Computed properties of NaLiSrBr4 (Cm)

This crystal was modelled from Li2SrBr4 (C2/m) by replacing 50% of the Li by Na in an ordered pattern.

How was it computed?
The geometry is from r2SCAN (our DFT code, 500 eV cutoff) under symmetry constraints. Single-point runs followed with the hybrid HSE06 (VASP). Values from PBEsol (our DFT code) follow a separate relaxation.

Computing times, on virtual CPUs of a shared AMD EPYC server
Method | k-points | One run
r2SCAN (our DFT code) | 6×6×4 | 68 s on 1 CPU
PBEsol (our DFT code) | 6×6×4 | 51 s on 1 CPU
r2SCAN+D3(BJ)-ATM (our DFT code) | 6×6×4 | 30 s on 1 CPU
HSE06 (VASP) | 3×3×2 | not given
DD-PBE0 (VASP) | 3×3×2 | not given
HSE06+BSE (VASP) | 6×6×4 | not given
One run is the wall time to compute the 7-atom cell from scratch, at fixed geometry with those k-points, plus any analysis of its bands, orbitals and charges, which differs between methods. One run of DD-PBE0 (VASP) leaves out the run for its permittivity. The time of a method with +BSE in its name includes its semilocal bands and screening, but not the run whose gap it borrows.

The formation energy's elemental references include the Br2 molecule.

Where are the atoms?
The crystal is monoclinic (Cm). Its primitive cell in extended XYZ format, in Å:
7
Lattice="7.5846 -2.248 -0.3267 7.5846 2.248 -0.3267 -2.1059 0 6.5495" pbc="T T T"
Na 3.613 0 1.841
Li 9.203 0 3.722
Br 0.895 0 2.931
Br 11.74 0 3.165
Br 5.826 0 0.153
Br 7.784 0 5.954
Sr -1.976 0 6.473

Na has 6 Br at 2.78 to 3.35 Å; Sr has 6 Br at 2.99 to 3.13 Å; Li has 4 Br at 2.60 to 2.64 Å.

What does the calculation predict?
Property | r2SCAN | HSE06 | PBEsol
Band gap (eV) | 4.94 | 5.45 | 4.18
Formation energy (eV/atom) | −2.108 | n/a | −1.887
Volume per atom (Å³) | 31.46 | n/a | 30.56
Mean static permittivity | 6.5 | n/a | 7.1
Bulk modulus (GPa) | n/a | n/a | 13
Harmonic-mean electron mass (m_e) | 0.370 | n/a | 0.347

In r2SCAN the valence edge is mainly Br p. The hybrid DD-PBE0 in the program VASP disagrees on the band gap, giving 7.03 eV. Excitons were added by the Bethe-Salpeter equation (HSE06+BSE, in VASP), on PBEsol bands moved rigidly to the gap of HSE06. In tests, such excitons' binding energies lay up to 35% above those of published calculations. The ions are held still. In a polar crystal their screening weakens the real binding, at times severalfold if it is well under 1 eV. The equation's k-mesh and limited bands can put its refractive index 5% off, or 10% near the absorption edge. HSE06's gap is often 1 to 3 eV too narrow in a wide-gap crystal, and about 1 eV in a thin film, which puts the excitons too low by as much, and an index up to 15% too high. In HSE06+BSE, the lowest direct exciton's binding energy is 0.64 eV, the lowest bright exciton's energy is 4.82 eV and the mean refractive index at 589 nm is 1.87. The binding energy counts from the smallest direct gap, and that exciton is bright.

What is known of its stability?
At 0 K, r2SCAN finds no imaginary vibration at the zone centre.